Relaxed structures: W2N3I3

In W2N3I3, every I atom was replaced by Cl or Br. Each began in the structure of W2N3I3, and the atoms and the lattice relaxed within its symmetry.

W2N3I3 (Pm), unstable to distortion according to a learned potential, relaxed in r2SCAN+rVV10 (our DFT code):
{"group": "Pm", "cell": {"a": 4.907, "b": 3.129, "c": 12.384, "beta": 92.99}, "sites": [["I", "1a", 0.4281, 0, 0.3191], ["I", "1a", 0.435, 0, 0.8076], ["I", "1b", 0.9338, 0.5, 0.5663], ["N", "1a", 0.9328, 0, 0.1601], ["N", "1b", 0.4689, 0.5, 0.0587], ["N", "1b", 0.9302, 0.5, 0.9623], ["W", "1a", 0.7394, 0, 0.0083], ["W", "1b", 0.1318, 0.5, 0.1176]]}

W2N3I3 (Pm), unstable to distortion according to a learned potential, relaxed in rVV10 (our DFT code):
{"group": "Pm", "cell": {"a": 4.966, "b": 3.182, "c": 12.29, "beta": 92.61}, "sites": [["I", "1a", 0.4321, 0, 0.3256], ["I", "1a", 0.4338, 0, 0.8025], ["I", "1b", 0.9351, 0.5, 0.5673], ["N", "1a", 0.9342, 0, 0.1621], ["N", "1b", 0.4681, 0.5, 0.0585], ["N", "1b", 0.9289, 0.5, 0.9595], ["W", "1a", 0.7383, 0, 0.0064], ["W", "1b", 0.1296, 0.5, 0.1181]]}

W2N3I3 (Pm), unstable to distortion according to a learned potential, relaxed in rev-vdW-DF2 (CP2K):
{"group": "Pm", "cell": {"a": 4.889, "b": 3.16, "c": 12.575, "beta": 92.47}, "sites": [["I", "1a", 0.4314, 0, 0.3184], ["I", "1a", 0.4372, 0, 0.8096], ["I", "1b", 0.9374, 0.5, 0.5663], ["N", "1a", 0.9308, 0, 0.159], ["N", "1b", 0.4683, 0.5, 0.0586], ["N", "1b", 0.9296, 0.5, 0.9632], ["W", "1a", 0.7385, 0, 0.0086], ["W", "1b", 0.1268, 0.5, 0.1163]]}

W2N3Cl3 (Pm), unstable to distortion according to a learned potential, relaxed in rVV10 (our DFT code):
{"group": "Pm", "cell": {"a": 5.108, "b": 3.137, "c": 8.635, "beta": 92.85}, "sites": [["Cl", "1a", 0.4096, 0, 0.2362], ["Cl", "1a", 0.4627, 0, 0.6183], ["Cl", "1b", 0.9523, 0.5, 0.5074], ["N", "1a", 0.9947, 0, 0.8291], ["N", "1b", 0.4581, 0.5, 0.9129], ["N", "1b", 0.8695, 0.5, 0.0978], ["W", "1a", 0.6825, 0, 0.0383], ["W", "1b", 0.1705, 0.5, 0.7599]]}

W2N3Cl3 (Pm), unstable to distortion according to a learned potential, relaxed in rev-vdW-DF2 (CP2K):
{"group": "Pm", "cell": {"a": 5.045, "b": 3.105, "c": 8.6, "beta": 92.66}, "sites": [["Cl", "1a", 0.4112, 0, 0.2337], ["Cl", "1a", 0.4623, 0, 0.6212], ["Cl", "1b", 0.9526, 0.5, 0.5109], ["N", "1a", 0.9915, 0, 0.8296], ["N", "1b", 0.4584, 0.5, 0.9125], ["N", "1b", 0.8703, 0.5, 0.0961], ["W", "1a", 0.6838, 0, 0.0352], ["W", "1b", 0.1699, 0.5, 0.7607]]}

W2N3Br3 (Pm), unstable to distortion according to a learned potential, relaxed in rVV10 (our DFT code):
{"group": "Pm", "cell": {"a": 5.035, "b": 3.186, "c": 9.759, "beta": 94.3}, "sites": [["Br", "1a", 0.4253, 0, 0.3451], ["Br", "1a", 0.4399, 0, 0.7689], ["Br", "1b", 0.9175, 0.5, 0.5428], ["N", "1a", 0.9403, 0, 0.1763], ["N", "1b", 0.4655, 0.5, 0.0629], ["N", "1b", 0.9277, 0.5, 0.9545], ["W", "1a", 0.718, 0, 0.9861], ["W", "1b", 0.1658, 0.5, 0.1636]]}

W2N3Br3 (Pm), unstable to distortion according to a learned potential, relaxed in rev-vdW-DF2 (CP2K):
{"group": "Pm", "cell": {"a": 4.988, "b": 3.145, "c": 9.821, "beta": 94.32}, "sites": [["Br", "1a", 0.4226, 0, 0.3377], ["Br", "1a", 0.451, 0, 0.7722], ["Br", "1b", 0.9211, 0.5, 0.5396], ["N", "1a", 0.9327, 0, 0.1772], ["N", "1b", 0.4655, 0.5, 0.062], ["N", "1b", 0.9328, 0.5, 0.9609], ["W", "1a", 0.7151, 0, 0.991], ["W", "1b", 0.1591, 0.5, 0.1594]]}

W2N3Br3 (Pm), held on the lattice of W2N3I3, relaxed in r2SCAN+rVV10 (our DFT code):
{"group": "Pm", "cell": {"a": 4.907, "b": 3.129, "c": 12.39, "beta": 93.03}, "sites": [["Br", "1a", 0.3949, 0, 0.2755], ["Br", "1a", 0.4678, 0, 0.8193], ["Br", "1b", 0.9367, 0.5, 0.6261], ["N", "1a", 0.9248, 0, 0.1416], ["N", "1b", 0.4673, 0.5, 0.0508], ["N", "1b", 0.9426, 0.5, 0.9693], ["W", "1a", 0.7157, 0, 0.9917], ["W", "1b", 0.1502, 0.5, 0.1258]]}

W2N3Br3 (Pm), held on the lattice of W2N3I3, relaxed in rVV10 (our DFT code):
{"group": "Pm", "cell": {"a": 4.966, "b": 3.182, "c": 12.296, "beta": 92.63}, "sites": [["Br", "1a", 0.3931, 0, 0.283], ["Br", "1a", 0.4693, 0, 0.8139], ["Br", "1b", 0.9401, 0.5, 0.6223], ["N", "1a", 0.9264, 0, 0.1434], ["N", "1b", 0.4651, 0.5, 0.0515], ["N", "1b", 0.9394, 0.5, 0.9674], ["W", "1a", 0.7163, 0, 0.9898], ["W", "1b", 0.1502, 0.5, 0.1289]]}

W2N3Br3 (Pm), held on the lattice of W2N3I3, relaxed in rev-vdW-DF2 (CP2K):
{"group": "Pm", "cell": {"a": 4.889, "b": 3.16, "c": 12.57, "beta": 92.44}, "sites": [["Br", "1a", 0.3919, 0, 0.2742], ["Br", "1a", 0.4716, 0, 0.8221], ["Br", "1b", 0.9386, 0.5, 0.6203], ["N", "1a", 0.9214, 0, 0.1414], ["N", "1b", 0.4679, 0.5, 0.0514], ["N", "1b", 0.9449, 0.5, 0.9714], ["W", "1a", 0.7175, 0, 0.994], ["W", "1b", 0.1462, 0.5, 0.1253]]}
